Relaxed structures: LaPd

In LaPd, one Pd atom in 16 was replaced by Ag or Au. All runs used one cell of 32 atoms, in which the atoms and the lattice relaxed.

LaPd (Pnma), relaxed in r2SCAN:
{"group": "Pnma", "cell": {"a": 7.471, "b": 4.724, "c": 5.789}, "sites": [["La", "4c", 0.1847, 0.25, 0.1444], ["Pd", "4c", 0.0434, 0.25, 0.6537]]}

LaPd (Pnma), relaxed in PBEsol:
{"group": "Pnma", "cell": {"a": 7.35, "b": 4.648, "c": 5.728}, "sites": [["La", "4c", 0.1831, 0.25, 0.1428], ["Pd", "4c", 0.0431, 0.25, 0.6514]]}

LaPd (Pnma), relaxed in HSE06:
{"group": "Pnma", "cell": {"a": 7.401, "b": 4.819, "c": 5.762}, "sites": [["La", "4c", 0.1853, 0.25, 0.1441], ["Pd", "4c", 0.0413, 0.25, 0.6527]]}

Ag substituting for Pd in LaPd (Pnma), 1 in 16, relaxed in r2SCAN:
32
Lattice="-7.4948 0 -5.798 7.486 0 -5.7868 -0.0044 -9.4882 -5.7924" pbc="T T T"
Ag 0.269 -8.302 -13.653
Pd -3.399 -8.302 -12.5
Pd 4.009 -8.302 -12.492
La -1.429 -5.872 -12.397
La -6.073 -8.302 -10.816
La 1.4 -8.302 -10.676
Pd -4.07 -5.915 -10.694
Pd 3.401 -5.925 -10.69
La 1.374 -3.557 -10.746
La 5.067 -8.302 -9.55
Pd 7.175 -5.955 -9.551
Pd -0.335 -5.926 -9.572
Pd -0.316 -1.161 -9.556
La -2.374 -8.302 -9.537
La 5.141 -3.577 -9.52
La -2.349 -3.539 -9.526
La -5.099 -5.867 -7.859
La 2.391 -1.249 -7.854
Pd 0.328 -8.302 -7.807
La 2.353 -5.907 -7.844
Pd -7.181 -3.553 -7.806
Pd 0.31 -3.563 -7.801
La -5.137 -1.209 -7.85
Pd -3.415 -3.566 -6.679
Pd 4.075 -3.55 -6.674
La -1.392 -5.949 -6.628
La -1.424 -1.244 -6.604
La 6.098 -1.168 -6.623
La 1.378 -3.56 -4.954
Pd -4.066 -1.201 -4.901
Pd 3.406 -1.192 -4.897
Pd -0.33 -1.19 -3.78

Ag substituting for Pd in LaPd (Pnma), 1 in 16, relaxed in PBEsol:
32
Lattice="-7.3716 0 -5.739 7.3636 0 -5.7287 -0.004 -9.329 -5.7338" pbc="T T T"
Ag 0.27 -8.163 -13.522
Pd -3.338 -8.163 -12.358
Pd 3.936 -8.163 -12.352
La -1.385 -5.775 -12.26
La -5.988 -8.163 -10.713
La 1.361 -8.163 -10.584
Pd -3.998 -5.819 -10.599
Pd 3.346 -5.825 -10.597
La 1.34 -3.494 -10.649
Pd -0.326 -5.827 -9.459
Pd -0.309 -1.145 -9.451
La -2.35 -8.163 -9.428
La 4.976 -8.163 -9.445
Pd 7.059 -5.852 -9.446
La -2.324 -3.479 -9.419
La 5.044 -3.518 -9.414
La -5.007 -5.767 -7.79
La 2.329 -5.812 -7.774
La -5.038 -1.185 -7.779
La 2.361 -1.23 -7.785
Pd 0.316 -8.163 -7.741
Pd -7.065 -3.492 -7.742
Pd 0.302 -3.505 -7.737
La -1.359 -5.849 -6.551
Pd -3.361 -3.504 -6.597
Pd 4.007 -3.493 -6.592
La -1.38 -1.222 -6.526
La 6.009 -1.148 -6.545
La 1.345 -3.502 -4.915
Pd -3.994 -1.177 -4.865
Pd 3.35 -1.172 -4.863
Pd -0.322 -1.169 -3.725

Ag substituting for Pd in LaPd (Pnma), 1 in 16, relaxed in HSE06:
32
Lattice="-7.444 0 -5.7847 7.4312 0 -5.7683 -0.0064 -9.6485 -5.7765" pbc="T T T"
Ag 0.256 -8.442 -13.615
Pd -3.398 -8.442 -12.461
Pd 3.956 -8.442 -12.451
La -1.427 -5.975 -12.366
La -6.032 -8.442 -10.79
Pd -4.031 -6.015 -10.674
Pd 3.389 -6.022 -10.667
La 1.366 -3.618 -10.717
La 1.394 -8.442 -10.636
La -2.356 -8.442 -9.51
La 5.026 -8.442 -9.525
Pd 7.135 -6.057 -9.514
Pd -0.322 -6.027 -9.538
La -2.33 -3.602 -9.501
La 5.107 -3.635 -9.493
Pd -0.303 -1.18 -9.522
Pd 0.312 -8.442 -7.789
La -5.071 -5.966 -7.842
La 2.329 -6.004 -7.822
Pd -7.149 -3.613 -7.793
Pd 0.288 -3.623 -7.785
La 2.366 -1.27 -7.834
La -5.109 -1.233 -7.83
Pd -3.404 -3.624 -6.655
La -1.389 -6.047 -6.61
Pd 4.034 -3.612 -6.647
La -1.42 -1.261 -6.59
La 6.049 -1.189 -6.602
La 1.372 -3.618 -4.94
Pd -4.025 -1.221 -4.898
Pd 3.395 -1.214 -4.891
Pd -0.316 -1.209 -3.762

Au substituting for Pd in LaPd (Pnma), 1 in 16, relaxed in r2SCAN:
32
Lattice="-7.496 0 -5.8004 7.4824 0 -5.7831 -0.0068 -9.4724 -5.7917" pbc="T T T"
Au 0.298 -8.288 -13.608
Pd -3.431 -8.288 -12.488
Pd 4.037 -8.288 -12.471
La -1.422 -5.892 -12.411
La -6.094 -8.288 -10.79
La 1.398 -8.288 -10.692
Pd -4.083 -5.912 -10.697
Pd 3.407 -5.917 -10.686
La 1.367 -3.553 -10.747
Pd -0.336 -5.92 -9.577
Pd 7.16 -5.923 -9.57
Pd -0.329 -1.181 -9.579
La -2.372 -8.288 -9.527
La 5.093 -8.288 -9.532
La 5.128 -3.559 -9.52
La -2.362 -3.545 -9.528
La -5.119 -5.882 -7.859
La -5.14 -1.202 -7.85
La 2.37 -1.222 -7.851
Pd 0.322 -8.288 -7.801
La 2.349 -5.902 -7.842
Pd -7.182 -3.552 -7.811
Pd 0.307 -3.552 -7.803
Pd -3.423 -3.556 -6.681
Pd 4.066 -3.548 -6.673
La -1.394 -5.928 -6.631
La -1.415 -1.212 -6.619
La 6.095 -1.177 -6.622
La 1.374 -3.551 -4.955
Pd -4.077 -1.192 -4.905
Pd 3.413 -1.188 -4.894
Pd -0.329 -1.184 -3.785

Au substituting for Pd in LaPd (Pnma), 1 in 16, relaxed in PBEsol:
32
Lattice="-7.3719 0 -5.7407 7.3597 0 -5.7252 -0.0061 -9.3191 -5.7329" pbc="T T T"
Au 0.292 -8.154 -13.482
Pd -3.37 -8.154 -12.348
Pd 3.965 -8.154 -12.333
La -1.383 -5.794 -12.273
La -6.005 -8.154 -10.689
La 1.361 -8.154 -10.595
Pd -4.011 -5.818 -10.601
Pd 3.353 -5.82 -10.591
La 1.335 -3.494 -10.648
Pd -0.327 -5.825 -9.466
Pd 7.046 -5.827 -9.46
Pd -0.32 -1.162 -9.468
La -2.347 -8.154 -9.42
La 4.998 -8.154 -9.428
La -2.334 -3.487 -9.421
La 5.032 -3.503 -9.414
La -5.022 -5.784 -7.788
La 2.324 -5.808 -7.772
La -5.042 -1.181 -7.78
La 2.343 -1.206 -7.78
Pd 0.312 -8.154 -7.735
Pd -7.067 -3.492 -7.746
Pd 0.299 -3.497 -7.738
La -1.359 -5.833 -6.554
Pd -3.367 -3.498 -6.6
Pd 3.998 -3.492 -6.592
La -1.377 -1.195 -6.54
La 6.006 -1.156 -6.546
La 1.341 -3.495 -4.915
Pd -4.005 -1.172 -4.868
Pd 3.359 -1.169 -4.858
Pd -0.321 -1.165 -3.733

Au substituting for Pd in LaPd (Pnma), 1 in 16, relaxed in HSE06:
32
Lattice="-7.4436 0 -5.7854 7.4267 0 -5.7637 -0.0085 -9.6314 -5.7745" pbc="T T T"
Au 0.28 -8.427 -13.579
Pd -3.425 -8.427 -12.446
Pd 3.988 -8.427 -12.427
La -1.418 -5.997 -12.376
La -6.05 -8.427 -10.76
La 1.392 -8.427 -10.658
Pd -4.043 -6.011 -10.675
Pd 3.394 -6.013 -10.661
La 1.359 -3.612 -10.715
La -2.352 -8.427 -9.497
La 5.051 -8.427 -9.505
Pd -0.323 -6.021 -9.54
Pd 7.12 -6.028 -9.528
La -2.343 -3.606 -9.5
La 5.092 -3.617 -9.489
Pd -0.315 -1.195 -9.539
Pd 0.305 -8.427 -7.783
La -5.092 -5.985 -7.839
La 2.325 -5.999 -7.818
Pd -7.149 -3.612 -7.796
Pd 0.286 -3.612 -7.785
La -5.11 -1.225 -7.829
La 2.343 -1.239 -7.828
Pd -3.411 -3.614 -6.656
La -1.39 -6.026 -6.611
Pd 4.024 -3.609 -6.645
La -1.409 -1.226 -6.602
La 6.045 -1.197 -6.6
La 1.367 -3.612 -4.94
Pd -4.035 -1.213 -4.9
Pd 3.403 -1.211 -4.886
Pd -0.314 -1.203 -3.765
